Relaxed structures: TaAsP

Films of TaAsP with (100) faces were cut to different thicknesses. Each has the bulk's composition, and bare surfaces. Indices refer to the conventional cell of the ordered crystal (C2/m). The in-plane lattice was held at the bulk's, and all atoms relaxed.

The (100) surface of TaAsP (C2/m), 4.0 Å film, relaxed in PBEsol (GPAW):
6
Lattice="3.3003 0 0 0 7.6512 0 0 0 15.4585" pbc="T T F"
P 1.65 6.895 6.149
As 0 3.219 6.789
Ta 0 0.337 7.629
Ta 1.65 5.143 7.83
As 1.65 2.261 8.669
P 0 6.236 9.309

The (100) surface of TaAsP (C2/m), 11.9 Å film, relaxed in PBEsol (GPAW):
18
Lattice="3.3003 0 0 0 7.6512 0 0 0 23.4186" pbc="T T F"
P 1.65 6.58 6.583
As 0 3.4 6.722
Ta 0 0.635 7.098
As 1.65 2.098 8.513
Ta 1.65 4.713 8.451
P 0 6.635 8.995
P 0 4.259 10.437
As 1.65 1.242 10.851
Ta 1.65 6.219 10.973
Ta 0 2.57 12.445
As 0 7.548 12.568
P 1.65 4.531 12.982
P 1.65 2.154 14.424
As 0 6.691 14.905
Ta 0 4.076 14.968
Ta 1.65 0.503 16.321
As 1.65 5.389 16.696
P 0 2.209 16.836

The (100) surface of TaAsP (C2/m), 15.9 Å film, relaxed in PBEsol (GPAW):
24
Lattice="3.3003 0 0 0 7.6512 0 0 0 27.3986" pbc="T T F"
P 1.65 6.594 6.616
As 0 3.409 6.71
Ta 0 0.668 7.084
As 1.65 2.094 8.532
Ta 1.65 4.703 8.455
P 0 6.632 8.969
P 0 4.256 10.449
As 1.65 1.244 10.835
Ta 1.65 6.22 10.962
Ta 0 2.538 12.465
As 0 7.54 12.565
P 1.65 4.504 12.945
P 1.65 2.114 14.454
As 0 6.729 14.834
Ta 0 4.08 14.934
Ta 1.65 0.398 16.437
As 1.65 5.374 16.563
P 0 2.362 16.95
P 0 7.637 18.43
Ta 1.65 1.915 18.944
As 1.65 4.524 18.867
Ta 0 5.95 20.315
As 0 3.209 20.688
P 1.65 0.024 20.783
